Computed properties of In7GaTeSe7 (P3m1)

The starting structure is that of InSe (P-6m2), with 1/8 of the Se replaced by Te and 1/8 of the In replaced by Ga in one ordered arrangement.

The DFT code relaxed the cell in PBE+D3(BJ), with the DFT code's soft PAW datasets, plane waves to 420 eV, Gaussian smearing of 0.02 eV. A copy was also relaxed with the machine-learned potential PET-MAD-S 1.6+D3(BJ).

Computing times, on virtual CPUs of a shared Intel Xeon (Granite Rapids) server
Method | k-points | One run
PBE+D3(BJ) | 7×7×1 | 3 min on 1 CPU
PET-MAD-S 1.6+D3(BJ) | n/a | under 1 s on 1 CPU
One run is the wall time to compute the 16-atom cell from scratch, at fixed geometry with those k-points, plus any analysis of its bands, orbitals and charges, which differs between methods.

Spin-orbit coupling is left out of the properties listed below, though the crystal holds Te.

Trigonal, P3m1 (No. 156), with a = 4.040 Å, c = 33.235 Å
Ga 1a (0, 0, 0.7088)
Se 1c (2/3, 1/3, 0.4268), 1c (2/3, 1/3, 0.0760), 1b (1/3, 2/3, 0.1646), 1c (2/3, 1/3, 0.9148), 1c (2/3, 1/3, 0.5882), 1b (1/3, 2/3, 0.8263), 1b (1/3, 2/3, 0.6770)
In 1a (0, 0, 0.2868), 1a (0, 0, 0.2031), 1b (1/3, 2/3, 0.4656), 1b (1/3, 2/3, 0.0375), 1a (0, 0, 0.7880), 1b (1/3, 2/3, 0.9534), 1b (1/3, 2/3, 0.5497)
Te 1b (1/3, 2/3, 1/3)

Property | PBE+D3(BJ) | PET-MAD-S 1.6+D3(BJ)
Band gap (eV) | 0.15 | n/a
Formation energy (eV/atom) | −0.443 | −0.626
Volume per atom (Å³) | 29.37 | 29.34
Bulk modulus (GPa) | n/a | 29
Highest TO phonon at Γ (cm⁻¹) | 246 | 255

The PBE+D3(BJ) gap is so narrow that the bands may be crossed or inverted.

At 0 K, PBE+D3(BJ) finds no imaginary vibration at the zone centre.